Relaxed structures: YPdAs

In YPdAs, a fraction x of the Pd atoms was replaced by Ni. Every composition used one cell of 12 atoms with 4 of these sites, and the atoms and the lattice relaxed.

YPdAs (Pnma), relaxed in PBEsol (VASP):
{"group": "Pnma", "cell": {"a": 6.948, "b": 4.096, "c": 7.842}, "sites": [["As", "4c", 0.2471, 0.75, 0.6207], ["Pd", "4c", 0.1426, 0.25, 0.4383], ["Y", "4c", 0.0281, 0.25, 0.8102]]}

YPdAs (Pnma), relaxed in MS0 (VASP):
{"group": "Pnma", "cell": {"a": 6.998, "b": 4.134, "c": 7.841}, "sites": [["As", "4c", 0.2437, 0.75, 0.6195], ["Pd", "4c", 0.1455, 0.25, 0.4378], ["Y", "4c", 0.0258, 0.25, 0.8102]]}

Y4NiPd3As4 (Pm), relaxed in r2SCAN (VASP):
{"group": "Pm", "cell": {"a": 7.033, "b": 4.116, "c": 7.799, "beta": 91.13}, "sites": [["As", "1a", 0.2484, 0, 0.3831], ["As", "1a", 0.738, 0, 0.1], ["As", "1b", 0.2622, 0.5, 0.8827], ["As", "1b", 0.7481, 0.5, 0.6332], ["Ni", "1b", 0.6529, 0.5, 0.9433], ["Pd", "1a", 0.3513, 0, 0.0666], ["Pd", "1a", 0.8486, 0, 0.4298], ["Pd", "1b", 0.1438, 0.5, 0.5616], ["Y", "1a", 0.4754, 0, 0.6983], ["Y", "1a", 0.9776, 0, 0.8052], ["Y", "1b", 0.0236, 0.5, 0.1879], ["Y", "1b", 0.5302, 0.5, 0.3084]]}

Y4Ni3PdAs4 (Pmm2), relaxed in r2SCAN (VASP):
{"group": "Pmm2", "cell": {"a": 4.082, "b": 7.703, "c": 7.113}, "sites": [["As", "1a", 0, 0, 0.9162], ["As", "1b", 0, 0.5, 0.5685], ["As", "1c", 0.5, 0, 0.4168], ["As", "1d", 0.5, 0.5, 0.1012], ["Ni", "1a", 0, 0, 0.5846], ["Ni", "1c", 0.5, 0, 0.0829], ["Ni", "1d", 0.5, 0.5, 0.4211], ["Pd", "1b", 0, 0.5, 0.9125], ["Y", "2g", 0, 0.2447, 0.2519], ["Y", "2h", 0.5, 0.2487, 0.7462]]}

YNiAs (Cmcm), relaxed in r2SCAN (VASP):
{"group": "Cmcm", "cell": {"a": 4.018, "b": 6.971, "c": 7.763}, "sites": [["As", "4c", 0, 0.1669, 0.75], ["Ni", "4c", 0, 0.1663, 0.25], ["Y", "4b", 0, 0.5, 0]]}
